Trigonal PbZn5SeTe5 from first principles

This crystal was modelled from PbCd5SeTe5 (P3m1; itself made from CdTe by substitution) by replacing Cd by Zn.

Structure relaxed by PBE in the program VASP. Also run on that structure: the hybrid HSE06@PBE (GPAW). Relaxed separately: the machine-learned potential MACE-MPA-0.

Computing times, on virtual CPUs of a shared server
Method | k-points | One run
PBE (VASP) | 7×7×1 | not given
HSE06@PBE (GPAW) | 4×4×1 | 2.2 min on 4 CPUs
MACE-MPA-0 | n/a | under 1 s on 1 CPU
One run is the wall time to compute the 12-atom cell from scratch, at fixed geometry with those k-points, plus any analysis of its bands, orbitals and charges, which differs between methods.

A machine-learned potential finds that this structure, once disturbed, distorts and gains at least 28 meV per atom. The HSE06@PBE k-mesh misses a band edge, which was reached by a step of 0.09 eV along the PBE bands. Spin-orbit coupling is left out of the properties listed below, though the crystal holds Pb and Te.

data_PbZn5SeTe5
_symmetry_space_group_name_H-M 'P3m1'
_symmetry_Int_Tables_number 156
_cell_length_a 4.338
_cell_length_b 4.338
_cell_length_c 22.772
_cell_angle_alpha 90
_cell_angle_beta 90
_cell_angle_gamma 120
loop_
_atom_site_label
_atom_site_fract_x
_atom_site_fract_y
_atom_site_fract_z
Se1 0.3333 0.6667 0.1082
Zn1 0.3333 0.6667 0.9971
Zn2 0.6667 0.3333 0.1359
Zn3 0.6667 0.3333 0.5222
Zn4 0.3333 0.6667 0.6802
Zn5 0.6667 0.3333 0.8384
Te1 0.6667 0.3333 0.2558
Te2 0.3333 0.6667 0.4816
Te3 0.6667 0.3333 0.6413
Te4 0.3333 0.6667 0.7993
Te5 0.6667 0.3333 0.9577
Pb1 0.3333 0.6667 0.3324

At 0 K, MACE-MPA-0 finds almost no stiffness against one strain.

Property | PBE | HSE06@PBE | MACE-MPA-0
Band gap (eV) | 0.21 | 0.91 | n/a
Formation energy (eV/atom) | −0.423 | n/a | −0.458
Volume per atom (Å³) | 30.93 | n/a | 31.25

The PBE gap is so narrow that the bands may be crossed or inverted.